Relaxed structures: Pb2Si3C5

In Pb2Si3C5, every Si atom was replaced by Ge or Sn. Each began in the structure of Pb2Si3C5, and the atoms and the lattice relaxed within its symmetry.

Pb2Ge3C5 (C2), held on the lattice of Pb2Si3C5, relaxed in PBE (VASP):
{"group": "C2", "cell": {"a": 10.458, "b": 4.751, "c": 7.418, "beta": 134.2}, "sites": [["C", "2a", 0, 0.7386, 0], ["C", "4c", 0.072, 0.2998, 0.7651], ["C", "4c", 0.1875, 0.8279, 0.5691], ["Ge", "2b", 0, 0.0532, 0.5], ["Ge", "4c", 0.1069, 0.5498, 0.3102], ["Pb", "4c", 0.2007, 0.0516, 0.107]]}
